Relaxed structures: Pb3S2Se

In Pb3S2Se, every Pb atom was replaced by Ge or Sn. Each began in the structure of Pb3S2Se, and the atoms and the lattice relaxed within its symmetry.

Sn3S2Se (Immm), unstable to distortion according to a learned potential, relaxed in PBEsol:
{"group": "Immm", "cell": {"a": 4.105, "b": 5.82, "c": 12.315}, "sites": [["S", "4j", 0, 0.5, 0.3355], ["Se", "2d", 0, 0.5, 0], ["Sn", "2a", 0, 0, 0], ["Sn", "4i", 0, 0, 0.3268]]}

Sn3S2Se (Immm), held on the lattice of Pb3S2Se, relaxed in PBEsol:
{"group": "Immm", "cell": {"a": 4.218, "b": 5.978, "c": 12.663}, "sites": [["S", "4j", 0, 0.5, 0.3347], ["Se", "2d", 0, 0.5, 0], ["Sn", "2a", 0, 0, 0], ["Sn", "4i", 0, 0, 0.327]]}
